Relaxed structures: InSb

In InSb, one In atom in 16 was replaced by Sr or Y. All runs used one cell of 32 atoms, in which the atoms and the lattice relaxed.

InSb (F-43m), relaxed in MS1 (VASP):
{"group": "F-43m", "cell": {"a": 6.552}, "sites": [["In", "4a", 0, 0, 0], ["Sb", "4c", 0.25, 0.25, 0.25]]}

InSb (F-43m), relaxed in vdW-DF (SIESTA):
{"group": "F-43m", "cell": {"a": 6.777}, "sites": [["In", "4a", 0, 0, 0], ["Sb", "4c", 0.25, 0.25, 0.25]]}

Sr substituting for In in InSb (F-43m), 1 in 16, spin-polarized, relaxed in r2SCAN (our DFT code):
{"group": "I-43m", "cell": {"a": 13.215}, "sites": [["In", "6b", 0, 0, 0.5], ["In", "24g", 0.0028, 0.2538, 0.2538], ["Sb", "8c", 0.1375, 0.1375, 0.1375], ["Sb", "24g", 0.1223, 0.1223, 0.6268], ["Sr", "2a", 0, 0, 0]]}

Sr substituting for In in InSb (F-43m), 1 in 16, spin-polarized, relaxed in PBEsol (our DFT code):
{"group": "I-43m", "cell": {"a": 13.152}, "sites": [["In", "6b", 0, 0, 0.5], ["In", "24g", 0.0023, 0.2539, 0.2539], ["Sb", "8c", 0.1377, 0.1377, 0.1377], ["Sb", "24g", 0.1224, 0.1224, 0.6269], ["Sr", "2a", 0, 0, 0]]}

Sr substituting for In in InSb (F-43m), 1 in 16, spin-polarized, relaxed in r2SCAN+D3(BJ) (our DFT code):
{"group": "I-43m", "cell": {"a": 13.144}, "sites": [["In", "6b", 0, 0, 0.5], ["In", "24g", 0.0025, 0.2538, 0.2538], ["Sb", "8c", 0.1375, 0.1375, 0.1375], ["Sb", "24g", 0.1223, 0.1223, 0.6268], ["Sr", "2a", 0, 0, 0]]}

Sr substituting for In in InSb (F-43m), 1 in 16, spin-polarized, relaxed in MS1 (VASP):
{"group": "I-43m", "cell": {"a": 13.226}, "sites": [["In", "6b", 0, 0, 0.5], ["In", "24g", 0.0008, 0.2534, 0.2534], ["Sb", "8c", 0.1389, 0.1389, 0.1389], ["Sb", "24g", 0.1228, 0.1228, 0.6258], ["Sr", "2a", 0, 0, 0]]}

Sr substituting for In in InSb (F-43m), 1 in 16, spin-polarized, relaxed in vdW-DF (SIESTA):
{"group": "I-43m", "cell": {"a": 13.658}, "sites": [["In", "6b", 0, 0, 0.5], ["In", "24g", 0.0038, 0.2537, 0.2537], ["Sb", "8c", 0.1357, 0.1357, 0.1357], ["Sb", "24g", 0.1222, 0.1222, 0.6273], ["Sr", "2a", 0, 0, 0]]}

Y substituting for In in InSb (F-43m), 1 in 16, relaxed in r2SCAN (our DFT code):
{"group": "I-43m", "cell": {"a": 13.163}, "sites": [["In", "6b", 0, 0, 0.5], ["In", "24g", 0.0012, 0.2523, 0.2523], ["Sb", "8c", 0.1305, 0.1305, 0.1305], ["Sb", "24g", 0.1236, 0.1236, 0.626], ["Y", "2a", 0, 0, 0]]}

Y substituting for In in InSb (F-43m), 1 in 16, relaxed in PBEsol (our DFT code):
{"group": "I-43m", "cell": {"a": 13.101}, "sites": [["In", "6b", 0, 0, 0.5], ["In", "24g", 0.0013, 0.2523, 0.2523], ["Sb", "8c", 0.1303, 0.1303, 0.1303], ["Sb", "24g", 0.1236, 0.1236, 0.626], ["Y", "2a", 0, 0, 0]]}

Y substituting for In in InSb (F-43m), 1 in 16, relaxed in r2SCAN+D3(BJ) (our DFT code):
{"group": "I-43m", "cell": {"a": 13.094}, "sites": [["In", "6b", 0, 0, 0.5], ["In", "24g", 0.0011, 0.2524, 0.2524], ["Sb", "8c", 0.1306, 0.1306, 0.1306], ["Sb", "24g", 0.1236, 0.1236, 0.626], ["Y", "2a", 0, 0, 0]]}

Y substituting for In in InSb (F-43m), 1 in 16, relaxed in MS1 (VASP):
{"group": "I-43m", "cell": {"a": 13.177}, "sites": [["In", "6b", 0, 0, 0.5], ["In", "24g", 0.0004, 0.2525, 0.2525], ["Sb", "8c", 0.1318, 0.1318, 0.1318], ["Sb", "24g", 0.1237, 0.1237, 0.6255], ["Y", "2a", 0, 0, 0]]}

Y substituting for In in InSb (F-43m), 1 in 16, relaxed in HSEsol (our DFT code):
{"group": "I-43m", "cell": {"a": 13.002}, "sites": [["In", "6b", 0, 0, 0.5], ["In", "24g", 0.0009, 0.2524, 0.2524], ["Sb", "8c", 0.131, 0.131, 0.131], ["Sb", "24g", 0.1236, 0.1236, 0.6259], ["Y", "2a", 0, 0, 0]]}

Y substituting for In in InSb (F-43m), 1 in 16, relaxed in HSE06 (VASP):
{"group": "I-43m", "cell": {"a": 13.129}, "sites": [["In", "6b", 0, 0, 0.5], ["In", "24g", 0.001, 0.2524, 0.2524], ["Sb", "8c", 0.1308, 0.1308, 0.1308], ["Sb", "24g", 0.1237, 0.1237, 0.6259], ["Y", "2a", 0, 0, 0]]}

Y substituting for In in InSb (F-43m), 1 in 16, relaxed in vdW-DF (SIESTA):
{"group": "I-43m", "cell": {"a": 13.595}, "sites": [["In", "6b", 0, 0, 0.5], ["In", "24g", 0.0016, 0.2518, 0.2518], ["Sb", "8c", 0.1286, 0.1286, 0.1286], ["Sb", "24g", 0.1238, 0.1238, 0.6259], ["Y", "2a", 0, 0, 0]]}
